Computed properties of Zr3MoSe2Te6 (P2/m)

Zr3MoSe2Te6 was built from Zr3TiSe2Te6 (P2/m; itself made from ZrTe2 by substitution) by replacing Ti by Mo.

VASP relaxed the cell in r2SCAN+rVV10, with PBE PAW potentials (Se, Zr_sv, Mo_sv, Te), a 450 eV cutoff, Gaussian smearing of 0.1 eV. A copy was also relaxed with rev-vdW-DF2 (VASP).

Computing times, on virtual CPUs of a shared AMD EPYC server
Method | k-points | One run
r2SCAN+rVV10 (VASP) | 3×8×3 | 4 min on 12 CPUs
rev-vdW-DF2 (VASP) | 3×8×3 | 2.6 min on 8 CPUs
mBEEF (VASP) | 3×8×3 | 6.8 min on 2 CPUs
One run is the wall time to compute the 12-atom cell from scratch, at fixed geometry with those k-points, plus any analysis of its bands, orbitals and charges, which differs between methods.

A machine-learned potential finds that this structure, once disturbed, distorts and gains at least 21 meV per atom. The density of states is a broadened average over interpolated bands, and can be 20% or more from the value at the Fermi level itself.

The crystal is monoclinic (P2/m). Its primitive cell in extended XYZ format, in Å:
12
Lattice="0 -9.407 0.2123 -3.801 0 0 0 0.0228 -9.5029" pbc="T T T"
Mo 0 -4.692 -4.645
Se 0 -8.9 -6.611
Se 0 -0.484 -2.679
Zr 0 0 0
Zr -1.9 -2.358 -2.447
Zr -1.9 -7.026 -6.844
Te -1.9 -6.663 -4.046
Te -1.9 -7.322 -0.297
Te -1.9 -2.062 -8.993
Te -1.9 -2.721 -5.245
Te 0 -4.446 -1.871
Te 0 -4.939 -7.42

Property | Method and value
Formation energy (eV/atom) | r2SCAN+rVV10 gives −0.892, rev-vdW-DF2 gives −0.767
Volume per atom (Å³) | r2SCAN+rVV10 gives 28.31, rev-vdW-DF2 gives 27.36
Density of states within 0.4 eV of E_F (states/eV per atom) | r2SCAN+rVV10 gives 0.51, rev-vdW-DF2 gives 0.56

It has no band gap in r2SCAN+rVV10, and the states at the Fermi level are mainly Mo d, Te p and Zr d. The hybrid HSE06 in the program VASP has no result, as it failed a test of convergence.